Relaxed structures: Cd2SeTe

Hydrostatic pressure was applied to Cd2SeTe. The atoms and the lattice relaxed at each pressure.

Cd2SeTe (P-6m2), unstable to distortion according to a learned potential, relaxed in PBE (GPAW):
{"group": "P-6m2", "cell": {"a": 4.196, "c": 6.913}, "sites": [["Cd", "2h", "1/3", "2/3", 0.2629], ["Se", "1b", 0, 0, 0.5], ["Te", "1e", "2/3", "1/3", 0]]}

Cd2SeTe (P-6m2), at 1.5 GPa, relaxed in PBE (GPAW):
{"group": "P-6m2", "cell": {"a": 4.154, "c": 6.866}, "sites": [["Cd", "2h", "1/3", "2/3", 0.2631], ["Se", "1b", 0, 0, 0.5], ["Te", "1e", "2/3", "1/3", 0]]}

Cd2SeTe (P-6m2), at 3 GPa, relaxed in PBE (GPAW):
{"group": "P-6m2", "cell": {"a": 4.117, "c": 6.828}, "sites": [["Cd", "2h", "1/3", "2/3", 0.2633], ["Se", "1b", 0, 0, 0.5], ["Te", "1e", "2/3", "1/3", 0]]}

Cd2SeTe (P-6m2), at 4.5 GPa, relaxed in PBE (GPAW):
{"group": "P-6m2", "cell": {"a": 4.082, "c": 6.796}, "sites": [["Cd", "2h", "1/3", "2/3", 0.2634], ["Se", "1b", 0, 0, 0.5], ["Te", "1e", "2/3", "1/3", 0]]}

Cd2SeTe (P-6m2), at 6 GPa, relaxed in PBE (GPAW):
{"group": "P-6m2", "cell": {"a": 4.049, "c": 6.77}, "sites": [["Cd", "2h", "1/3", "2/3", 0.2636], ["Se", "1b", 0, 0, 0.5], ["Te", "1e", "2/3", "1/3", 0]]}
